Relaxed structures: MgIn2GeO6

In MgIn2GeO6, one O atom in 24 (site 2 of 2) was replaced by N, P or S. All runs used one cell of 40 atoms, in which the atoms and the lattice relaxed.

MgIn2GeO6 (R3), relaxed in HSE06:
{"group": "R3", "cell": {"a": 5.238, "c": 13.859}, "sites": [["Ge", "3a", 0, 0, 0.509], ["In", "3a", 0, 0, 0.2173], ["In", "3a", 0, 0, 0.721], ["Mg", "3a", 0, 0, 0.9999], ["O", "9b", 0.0257, 0.7287, 0.5993], ["O", "9b", 0.0491, 0.337, 0.1065]]}

N substituting for O (site 2 of 2) in MgIn2GeO6 (R3), 1 in 24, spin-polarized, relaxed in HSE06:
40
Lattice="5.2618 -3.0351 4.6382 5.269 3.0449 -4.6398 0.0049 6.031 4.6068" pbc="T T T"
O 4.249 1.306 -1.487
O 7.243 3.017 -1.492
O 4.286 4.769 -1.498
In 5.247 3.026 -0.772
Mg 5.259 -0.001 0.009
Mg 7.863 4.5 -0.007
Mg 5.272 9.058 -0.031
O 8.752 -0.281 0.94
O 0.636 1.671 0.92
O 5.93 1.68 0.911
O 3.769 3.144 0.904
O 9.031 3.142 0.942
O 6.104 4.264 0.919
O 3.288 6.213 0.915
O 6.42 7.672 0.901
O 3.478 -0.266 0.96
In 2.601 1.539 1.61
In 7.902 1.508 1.616
In 5.267 6.061 1.594
Ge 5.298 3.044 2.166
O 4.236 -1.742 3.15
N 4.328 1.703 3.114
O 1.591 2.814 3.14
O 6.919 2.841 3.125
O 4.643 4.53 3.137
O 9.904 4.53 3.141
O 1.656 6.259 3.13
O 6.924 6.264 3.106
O 7.29 -0.027 3.154
In 5.288 -0.04 3.885
In 2.64 4.519 3.852
In 7.91 4.546 3.864
Mg 7.893 1.509 4.623
O 3.297 3.162 5.512
O 6.119 1.218 5.578
O 6.406 4.639 5.555
In 5.266 3.012 6.237
Ge 5.245 -0.009 6.825
Ge 2.632 4.52 6.8
Ge 7.902 4.511 6.803

N substituting for O (site 2 of 2) in MgIn2GeO6 (R3), 1 in 24, spin-polarized, relaxed in PBEsol:
40
Lattice="5.279 -3.0436 4.6277 5.2862 3.0525 -4.63 0.0042 6.061 4.6058" pbc="T T T"
O 4.269 1.298 -1.47
O 7.275 3.033 -1.474
O 4.286 4.789 -1.48
In 5.263 3.039 -0.777
Mg 7.896 4.525 -0.013
O 8.789 -0.285 0.936
O 0.642 1.68 0.916
O 5.943 1.682 0.91
O 3.779 3.167 0.908
O 9.059 3.158 0.937
O 6.13 4.275 0.923
O 3.294 6.235 0.918
O 6.438 7.711 0.905
O 3.495 -0.27 0.958
In 2.617 1.545 1.606
In 7.928 1.513 1.599
In 5.285 6.085 1.579
Ge 5.308 3.051 2.181
N 4.318 1.723 3.125
O 6.942 2.839 3.139
O 4.666 4.564 3.15
O 9.943 4.558 3.146
O 1.65 6.29 3.143
O 6.934 6.294 3.121
O 4.253 -1.761 3.157
O 7.323 -0.017 3.159
O 1.594 2.817 3.153
In 5.299 -0.026 3.85
In 2.646 4.539 3.837
In 7.937 4.565 3.851
Mg 7.915 1.52 4.608
Mg 0.006 6.05 4.6
Mg 5.281 6.06 4.604
O 3.3 3.179 5.508
O 6.427 4.671 5.548
O 6.142 1.229 5.564
In 5.284 3.031 6.214
Ge 5.262 -0.003 6.811
Ge 2.64 4.544 6.801
Ge 7.929 4.537 6.802

N substituting for O (site 2 of 2) in MgIn2GeO6 (R3), 1 in 24, spin-polarized, relaxed in r2SCAN:
40
Lattice="5.2722 -3.0398 4.6291 5.2787 3.05 -4.6297 0.0056 6.0462 4.6008" pbc="T T T"
O 4.256 1.299 -1.475
O 7.265 3.025 -1.48
O 4.286 4.786 -1.485
In 5.256 3.033 -0.775
Mg 7.881 4.513 -0.014
Mg 5.284 9.081 -0.034
O 8.778 -0.285 0.94
O 0.632 1.671 0.92
O 5.933 1.679 0.911
O 3.775 3.161 0.905
O 9.048 3.159 0.942
O 6.124 4.267 0.921
O 3.287 6.222 0.917
O 6.431 7.698 0.903
O 3.493 -0.271 0.959
In 2.609 1.542 1.599
In 7.918 1.512 1.602
In 5.277 6.074 1.58
Ge 5.307 3.049 2.171
N 4.327 1.715 3.117
O 1.59 2.812 3.146
O 6.93 2.839 3.13
O 4.661 4.546 3.142
O 9.932 4.544 3.144
O 1.652 6.281 3.135
O 6.931 6.284 3.111
O 4.241 -1.754 3.152
O 7.314 -0.022 3.156
In 2.645 4.53 3.838
In 5.297 -0.037 3.866
In 7.926 4.556 3.852
Mg 7.907 1.515 4.607
Mg 5.275 6.046 4.6
O 3.297 3.166 5.503
O 6.419 4.662 5.548
O 6.139 1.22 5.568
In 5.278 3.021 6.215
Ge 5.256 -0.007 6.815
Ge 2.638 4.532 6.794
Ge 7.919 4.525 6.798

P substituting for O (site 2 of 2) in MgIn2GeO6 (R3), 1 in 24, spin-polarized, relaxed in HSE06:
40
Lattice="5.3046 -3.1061 4.7115 5.3531 3.127 -4.7532 -0.0067 6.0494 4.6111" pbc="T T T"
O 4.297 1.358 -1.562
O 7.302 3.053 -1.593
O 4.359 4.836 -1.585
In 5.297 3.074 -0.88
Mg 5.316 9.066 -0.124
Mg 5.306 0.025 0.014
Mg 2.671 4.593 -0.039
Mg 7.909 4.499 0.082
O 6.065 1.766 0.801
O 3.817 3.162 0.831
O 6.123 4.386 0.821
O 3.32 6.293 0.834
O 6.5 7.731 0.796
O 8.837 -0.295 0.921
O 0.626 1.6 0.917
O 3.492 -0.278 0.957
O 9.145 3.131 0.951
In 2.573 1.548 1.59
In 7.999 1.503 1.625
In 5.306 6.182 1.561
Ge 5.433 3.197 2.041
O 7.058 2.957 3.026
O 7.002 6.313 3.028
O 1.553 2.849 3.116
O 9.997 4.575 3.111
O 4.681 4.653 3.074
O 1.682 6.309 3.089
O 4.247 -1.865 3.188
O 7.441 -0.065 3.165
P 4.436 1.679 3.293
In 5.489 -0.337 3.946
In 2.666 4.521 3.851
In 7.99 4.616 3.857
O 3.304 3.165 5.56
O 6.445 4.636 5.581
O 6.188 1.162 5.664
In 5.304 2.97 6.281
Ge 2.633 4.5 6.839
Ge 7.975 4.481 6.802
Ge 5.244 -0.048 6.925

P substituting for O (site 2 of 2) in MgIn2GeO6 (R3), 1 in 24, spin-polarized, relaxed in PBEsol:
40
Lattice="5.2991 -3.0982 4.6668 5.3869 3.1293 -4.7459 -0.0171 6.0943 4.619" pbc="T T T"
O 7.35 3.089 -1.586
O 4.374 4.853 -1.574
O 4.32 1.341 -1.545
In 5.318 3.084 -0.899
Mg 5.341 9.129 -0.124
Mg 5.321 0.036 -0.016
Mg 7.91 4.548 0.06
O 6.071 1.783 0.778
O 3.819 3.185 0.83
O 6.131 4.416 0.816
O 3.325 6.323 0.838
O 6.515 7.791 0.803
O 8.866 -0.292 0.883
O 0.629 1.625 0.914
O 9.159 3.165 0.907
O 3.508 -0.274 0.95
In 5.319 6.223 1.548
In 8.021 1.521 1.566
In 2.595 1.559 1.581
Ge 5.433 3.214 2.037
O 7.081 2.956 3.026
O 6.997 6.369 3.048
O 7.468 -0.041 3.132
O 1.565 2.851 3.129
O 10.03 4.612 3.079
O 4.692 4.699 3.078
O 1.667 6.354 3.112
O 4.248 -1.892 3.182
P 4.447 1.732 3.348
In 2.666 4.559 3.837
In 8.01 4.651 3.815
In 5.492 -0.326 3.852
Mg 7.973 1.528 4.604
O 6.192 1.201 5.618
O 3.269 3.21 5.562
O 6.44 4.689 5.558
In 5.292 3.01 6.233
Ge 7.976 4.532 6.771
Ge 2.615 4.552 6.837
Ge 5.237 -0.026 6.867

P substituting for O (site 2 of 2) in MgIn2GeO6 (R3), 1 in 24, spin-polarized, relaxed in r2SCAN:
40
Lattice="5.3094 -3.1054 4.6948 5.3691 3.1338 -4.7439 -0.0057 6.0667 4.6061" pbc="T T T"
O 7.328 3.069 -1.583
O 4.364 4.855 -1.573
O 4.304 1.349 -1.547
In 5.308 3.082 -0.886
Mg 5.335 9.097 -0.128
Mg 5.318 0.031 -0.002
Mg 7.917 4.522 0.056
O 6.073 1.772 0.79
O 3.823 3.185 0.827
O 6.142 4.398 0.82
O 3.321 6.306 0.837
O 6.516 7.764 0.799
O 8.864 -0.293 0.915
O 0.622 1.602 0.925
O 9.164 3.157 0.937
O 3.505 -0.281 0.952
In 5.318 6.201 1.545
In 8.017 1.515 1.599
In 2.586 1.555 1.576
Ge 5.445 3.209 2.042
O 7.078 2.957 3.027
O 7.007 6.341 3.035
O 1.556 2.842 3.13
O 10.028 4.593 3.105
O 4.699 4.673 3.073
O 1.676 6.335 3.099
O 4.247 -1.877 3.19
O 7.462 -0.053 3.159
P 4.448 1.691 3.287
In 2.672 4.537 3.838
In 8.01 4.635 3.839
In 5.496 -0.332 3.923
Mg 7.985 1.506 4.638
O 3.296 3.174 5.554
O 6.453 4.664 5.57
O 6.21 1.168 5.652
In 5.31 2.983 6.256
Ge 2.633 4.517 6.832
Ge 7.987 4.504 6.791
Ge 5.251 -0.043 6.908
